Crystal record: Au2ZnSnSe4 (Ama2)

This crystal was derived from Au2ZnSnSe4 (I-4; itself made from Cu2ZnSnSe4 by substitution) by rearranging the Sn and Au atoms into a pattern of space group Ama2.

PBEsol: plane-wave DFT, gave the structure
PET-OMAD-S: machine-learned potential, relaxed for itself

Computing times, on virtual CPUs of a shared Intel Xeon (Granite Rapids) server
Method | k-points | One run
PBEsol | 5×5×4 | 5.1 min on 2 CPUs
r2SCAN | 5×5×4 | 8.2 min on 4 CPUs
HSE06 | 3×3×2 | 5.6 min on 8 CPUs
PET-OMAD-S | n/a | under 1 s on 1 CPU
One run is the wall time to compute the 16-atom cell from scratch, at fixed geometry with those k-points, plus any analysis of its bands, orbitals and charges, which differs between methods.

A machine-learned potential finds that this structure, once disturbed, distorts and gains at least 23 meV per atom. The density of states is a broadened average over interpolated bands, and can be 20% or more from the value at the Fermi level itself.

Property | Method and value
Formation energy (eV/atom) | PBEsol gives −0.165, PET-OMAD-S gives −0.160
Volume per atom (Å³) | PBEsol gives 25.70, PET-OMAD-S gives 25.65
Density of states within 0.4 eV of E_F (states/eV per atom) | PBEsol gives 0.38

It has no band gap in PBEsol.

At 0 K, PET-OMAD-S finds a vibration that is very soft or unstable. In PBEsol another ordering, of space group C2, lies 41 meV/atom lower.

The crystal is orthorhombic (Ama2). Its primitive cell in extended XYZ format, in Å:
16
Lattice="-2.9499 2.9499 -5.8769 2.9499 -2.9499 -5.8769 -5.9309 -5.9309 0" pbc="T T T"
Zn -5.919 -2.978 -8.715
Zn -0.012 -2.953 -8.715
Se -4.413 -4.483 -7.377
Se -1.559 -1.407 -1.517
Se -4.372 -4.524 -1.517
Se -1.518 -1.447 -7.377
Se -1.688 1.542 -4.301
Se -1.423 -4.654 -4.301
Se -4.508 -1.277 -4.301
Se -4.242 -7.473 -4.301
Sn 0 0 -5.661
Sn -2.965 -2.965 -5.661
Au -2.965 -2.965 -0.186
Au -5.678 -3.218 -3.203
Au -0.253 -2.712 -3.203
Au 0 0 -0.186